Computed properties of Mg2CuAlSe4 (I-42m)

The starting structure is a calculated one from the Alexandria database (agm004872679).

Method
VASP relaxed the cell in r2SCAN, with PBE PAW potentials (Mg, Al, Cu, Se), a 500 eV cutoff, Gaussian smearing of 0.02 eV. A copy was also relaxed with the hybrid HSE06 (VASP), PBEsol (VASP) and the machine-learned potential PET-OMat-S.

Computing times, on virtual CPUs of a shared Intel Xeon server
Method | k-points | One run
r2SCAN (VASP) | 6×6×6 | not given
r2SCAN (GPAW) | 6×6×6 | 6.4 min on 6 CPUs
PBEsol (VASP) | 6×6×6 | not given
SCAN (GPAW) | 6×6×6 | 6.7 min on 4 CPUs
DD-r2SCANH (VASP) | 3×3×3 | not given
HSE06 (VASP) | 3×3×3 | not given
PET-OMat-S | n/a | under 1 s on 1 CPU
One run is the wall time to compute the 8-atom cell from scratch, at fixed geometry with those k-points, plus any analysis of its bands, orbitals and charges, which differs between methods. One run of DD-r2SCANH (VASP) leaves out the run for its permittivity. Semilocal runs correct the energies, forces and stresses of HSE06 (VASP) for a coarse k-mesh, and a single run's time leaves them out.

The HSE06 k-mesh is coarse, which can put its gap about 0.05 eV off.

Structure
The crystal is tetragonal (I-42m). Its primitive cell in extended XYZ format, in Å:
8
Lattice="-2.8817 2.8817 5.7412 2.8817 -2.8817 5.7412 2.8817 2.8817 -5.7412" pbc="T T T"
Mg 2.882 0 2.871
Mg 0 2.882 2.871
Al 0 0 5.741
Cu 0 0 0
Se 1.415 -1.415 4.411
Se 1.467 1.467 1.33
Se -1.415 1.415 4.411
Se 1.415 1.415 7.071

Mg has 4 Se at 2.55 Å; Al has 4 Se at 2.40 Å; Cu has 4 Se at 2.46 Å.

Properties
Property | Method and value
Band gap (eV) | r2SCAN gives 1.96, HSE06 gives 2.75, PBEsol gives 1.38
Formation energy (eV/atom) | r2SCAN gives −1.101, HSE06 gives −1.108, PBEsol gives −0.894, PET-OMat-S gives −0.927
Volume per atom (Å³) | r2SCAN gives 23.84, HSE06 gives 24.00, PBEsol gives 23.65, PET-OMat-S gives 24.46
Mean static permittivity | PBEsol gives 8.5
Bulk modulus (GPa) | r2SCAN gives 59, PBEsol gives 58, PET-OMat-S gives 54
Harmonic-mean electron mass (m_e) | r2SCAN gives 0.184, HSE06 gives 0.183, PBEsol gives 0.148

In r2SCAN the gap is direct; the valence edge is mainly Cu d and Se p.

Stability
At 0 K, PBEsol finds no imaginary vibration at the zone centre.